Relaxed structures: Mg2CuAs2O8

In Mg2CuAs2O8, every Cu atom was replaced by Mn, Co or Cd. Each began in the structure of Mg2CuAs2O8, and the atoms and the lattice relaxed within its symmetry.

Mg2CuAs2O8 (P-1), spin-polarized, relaxed in PBEsol (VASP):
{"group": "P-1", "cell": {"a": 5.084, "b": 5.342, "c": 6.656, "alpha": 68.96, "beta": 87.08, "gamma": 68.78}, "sites": [["As", "2i", 0.3686, 0.3571, 0.7748], ["Cu", "1a", 0, 0, 0], ["Mg", "2i", 0.2693, 0.2317, 0.3134], ["O", "2i", 0.1373, 0.6963, 0.6511], ["O", "2i", 0.2363, 0.2014, 0.0136], ["O", "2i", 0.3091, 0.6299, 0.1648], ["O", "2i", 0.4083, 0.1553, 0.6185]]}

Mg2CdAs2O8 (P-1), held on the lattice of Mg2CuAs2O8, relaxed in PBEsol (VASP):
{"group": "P-1", "cell": {"a": 5.084, "b": 5.342, "c": 6.656, "alpha": 68.96, "beta": 87.08, "gamma": 68.78}, "sites": [["As", "2i", 0.3568, 0.385, 0.7624], ["Cd", "1a", 0, 0, 0], ["Mg", "2i", 0.2799, 0.2133, 0.3216], ["O", "2i", 0.1237, 0.7256, 0.6464], ["O", "2i", 0.2597, 0.2327, 0.0134], ["O", "2i", 0.3187, 0.5973, 0.2108], ["O", "2i", 0.3825, 0.1588, 0.6275]]}
